Relaxed structures: Hf5ZrN5

One point defect at a time was put into Hf5ZrN5: Hf vacancy (site 1 of 3); O interstitial. The perfect cell has 44 atoms. Its lattice was held, and the atoms relaxed.

A neutral Hf vacancy (site 1 of 3) in Hf5ZrN5 (C2/m), 44-atom cell, relaxed in r2SCAN:
{"group": "C2/m", "cell": {"a": 12.752, "b": 9.156, "c": 10.098, "beta": 108.61}, "sites": [["Hf", "2b", 0, 0.5, 0], ["Hf", "4h", 0, 0.2478, 0.5], ["Hf", "4i", 0.0822, 0, 0.3217], ["Hf", "4i", 0.0824, 0.5, 0.3308], ["Hf", "4i", 0.1606, 0.5, 0.661], ["Hf", "4i", 0.1705, 0, 0.6647], ["Hf", "8j", 0.0844, 0.2455, 0.8288], ["Hf", "8j", 0.1705, 0.2462, 0.1701], ["N", "4e", 0.25, 0.25, 0], ["N", "4i", 0.083, 0.5, 0.8321], ["N", "4i", 0.0846, 0, 0.8279], ["N", "4i", 0.1679, 0.5, 0.1711], ["N", "4i", 0.1747, 0, 0.1763], ["N", "4i", 0.2499, 0.5, 0.5019], ["N", "8j", 0.0822, 0.2468, 0.3278], ["N", "8j", 0.168, 0.2486, 0.672], ["Zr", "4f", 0.25, 0.25, 0.5], ["Zr", "4i", 0.2472, 0, 0.0005]]}

A neutral Hf vacancy (site 1 of 3) in Hf5ZrN5 (C2/m), 44-atom cell, relaxed in PBEsol:
{"group": "C2/m", "cell": {"a": 12.698, "b": 9.083, "c": 10.044, "beta": 108.6}, "sites": [["Hf", "2b", 0, 0.5, 0], ["Hf", "4h", 0, 0.2471, 0.5], ["Hf", "4i", 0.0826, 0, 0.3212], ["Hf", "4i", 0.0829, 0.5, 0.3293], ["Hf", "4i", 0.1623, 0.5, 0.6632], ["Hf", "4i", 0.1716, 0, 0.6662], ["Hf", "8j", 0.0847, 0.2446, 0.8289], ["Hf", "8j", 0.1707, 0.2458, 0.1704], ["N", "4e", 0.25, 0.25, 0], ["N", "4i", 0.0826, 0.5, 0.8322], ["N", "4i", 0.0843, 0, 0.829], ["N", "4i", 0.1671, 0.5, 0.17], ["N", "4i", 0.1735, 0, 0.1746], ["N", "4i", 0.2495, 0.5, 0.5019], ["N", "8j", 0.0819, 0.2475, 0.3291], ["N", "8j", 0.1673, 0.2489, 0.6709], ["Zr", "4f", 0.25, 0.25, 0.5], ["Zr", "4i", 0.2479, 0, 0.0005]]}

A neutral O interstitial in Hf5ZrN5 (C2/m), 44-atom cell, relaxed in r2SCAN:
{"group": "C2/m", "cell": {"a": 12.752, "b": 9.156, "c": 10.098, "beta": 108.61}, "sites": [["Hf", "2c", 0, 0, 0.5], ["Hf", "2d", 0, 0.5, 0.5], ["Hf", "4g", 0, 0.2613, 0], ["Hf", "4i", 0.0837, 0.5, 0.8312], ["Hf", "4i", 0.0857, 0, 0.8262], ["Hf", "4i", 0.167, 0.5, 0.1675], ["Hf", "4i", 0.1721, 0, 0.1726], ["Hf", "8j", 0.0841, 0.252, 0.3331], ["Hf", "8j", 0.1672, 0.2507, 0.6669], ["N", "4f", 0.25, 0.25, 0.5], ["N", "4i", 0.0816, 0, 0.3268], ["N", "4i", 0.0824, 0.5, 0.3322], ["N", "4i", 0.1668, 0, 0.6701], ["N", "4i", 0.1681, 0.5, 0.669], ["N", "4i", 0.2452, 0, 0], ["N", "8j", 0.0815, 0.2466, 0.8321], ["N", "8j", 0.1666, 0.2469, 0.1708], ["O", "2a", 0, 0, 0], ["Zr", "4e", 0.25, 0.25, 0], ["Zr", "4i", 0.2496, 0, 0.5022]]}

A neutral O interstitial in Hf5ZrN5 (C2/m), 44-atom cell, relaxed in PBEsol:
{"group": "C2/m", "cell": {"a": 12.698, "b": 9.083, "c": 10.044, "beta": 108.6}, "sites": [["Hf", "2c", 0, 0, 0.5], ["Hf", "2d", 0, 0.5, 0.5], ["Hf", "4g", 0, 0.2557, 0], ["Hf", "4i", 0.0842, 0.5, 0.83], ["Hf", "4i", 0.0858, 0, 0.8274], ["Hf", "4i", 0.1687, 0.5, 0.1694], ["Hf", "4i", 0.1716, 0, 0.1719], ["Hf", "8j", 0.0846, 0.2516, 0.3322], ["Hf", "8j", 0.1684, 0.2506, 0.6685], ["N", "4f", 0.25, 0.25, 0.5], ["N", "4i", 0.0814, 0, 0.3288], ["N", "4i", 0.0818, 0.5, 0.3323], ["N", "4i", 0.1661, 0, 0.6683], ["N", "4i", 0.1669, 0.5, 0.668], ["N", "4i", 0.2478, 0, 0.0001], ["N", "8j", 0.0815, 0.2481, 0.8322], ["N", "8j", 0.1664, 0.2482, 0.1699], ["O", "2a", 0, 0, 0], ["Zr", "4e", 0.25, 0.25, 0], ["Zr", "4i", 0.25, 0.5, 0.4984]]}
